W3Ge4Si2 (C222)

W3Ge4Si2 was derived from Ta3Ge4Si2 (C222; itself made from TaGe2 by substitution) by replacing Ta by W.

We optimised the atoms and lattice with plane-wave r2SCAN in our DFT code, keeping the symmetry. For comparison we relaxed it with PBEsol (our DFT code), the machine-learned potential PET-MAD-S 1.6 and AM05 (VASP).

Computing times, on virtual CPUs of a shared AMD EPYC server
Method | k-points | One run
r2SCAN (our DFT code) | 7×7×5 | 57 s on 1 CPU
PBEsol (our DFT code) | 7×7×5 | 49 s on 1 CPU
AM05 (VASP) | 7×7×5 | not given
SCAN (GPAW) | 7×7×5 | not given
HSE06 (our DFT code) | 7×7×5 | 1.9 min on 4 CPUs
PET-MAD-S 1.6 | n/a | under 1 s on 1 CPU
One run is the wall time to compute the 9-atom cell from scratch, at fixed geometry with those k-points, plus any analysis of its bands, orbitals and charges, which differs between methods.

The density of states is a broadened average over interpolated bands, and can be 20% or more from the value at the Fermi level itself.

data_W3Ge4Si2
_symmetry_space_group_name_H-M 'C222'
_symmetry_Int_Tables_number 21
_cell_length_a 4.719
_cell_length_b 8.215
_cell_length_c 6.723
_cell_angle_alpha 90
_cell_angle_beta 90
_cell_angle_gamma 90
loop_
_atom_site_label
_atom_site_fract_x
_atom_site_fract_y
_atom_site_fract_z
Si1 0 0.1657 0
Ge1 0.2462 0.0842 0.67
W1 0.25 0.25 0.3274
W2 0 0.5 0

Property | r2SCAN | PBEsol | PET-MAD-S 1.6 | AM05
Formation energy (eV/atom) | 0.093 | −0.068 | 0.062 | −0.096
Volume per atom (Å³) | 14.48 | 14.39 | 14.36 | 14.29
Bulk modulus (GPa) | n/a | 203 | 187 | n/a
Density of states at E_F (states/eV per atom) | 0.16 | 0.21 | n/a | 0.20
Shear modulus (GPa) | n/a | 121 | 131 | n/a
Debye temperature from elasticity (K) | n/a | 441 | 457 | n/a
Highest phonon at Γ (cm⁻¹) | n/a | 377 | 386 | n/a

It has no band gap in r2SCAN.

At 0 K, PBEsol finds no imaginary vibration in a supercell of 162 atoms. In r2SCAN it is unstable against its elements.